Relaxed structures: TaMo7

In TaMo7, every Ta atom was replaced by Nb or W. Each began in the structure of TaMo7, and the atoms and the lattice relaxed within its symmetry.

TaMo7 (I4/mmm), relaxed in PBEsol (our DFT code):
{"group": "I4/mmm", "cell": {"a": 4.446, "c": 12.613}, "sites": [["Mo", "2b", 0, 0, 0.5], ["Mo", "4e", 0, 0, 0.2493], ["Mo", "8g", 0, 0.5, 0.1264], ["Ta", "2a", 0, 0, 0]]}

TaMo7 (I4/mmm), relaxed in optB88-vdW (VASP):
{"group": "I4/mmm", "cell": {"a": 4.492, "c": 12.743}, "sites": [["Mo", "2b", 0, 0, 0.5], ["Mo", "4e", 0, 0, 0.2492], ["Mo", "8g", 0, 0.5, 0.1264], ["Ta", "2a", 0, 0, 0]]}

NbMo7 (I4/mmm), relaxed in PBEsol (our DFT code):
{"group": "I4/mmm", "cell": {"a": 4.447, "c": 12.601}, "sites": [["Mo", "2b", 0, 0, 0.5], ["Mo", "4e", 0, 0, 0.2495], ["Mo", "8g", 0, 0.5, 0.1261], ["Nb", "2a", 0, 0, 0]]}

WMo7 (I4/mmm), relaxed in PBEsol (our DFT code):
{"group": "I4/mmm", "cell": {"a": 4.435, "c": 12.514}, "sites": [["Mo", "2b", 0, 0, 0.5], ["Mo", "4e", 0, 0, 0.2498], ["Mo", "8g", 0, 0.5, 0.1252], ["W", "2a", 0, 0, 0]]}

WMo7 (I4/mmm), relaxed in optB88-vdW (VASP):
{"group": "I4/mmm", "cell": {"a": 4.479, "c": 12.647}, "sites": [["Mo", "2b", 0, 0, 0.5], ["Mo", "4e", 0, 0, 0.2498], ["Mo", "8g", 0, 0.5, 0.1252], ["W", "2a", 0, 0, 0]]}
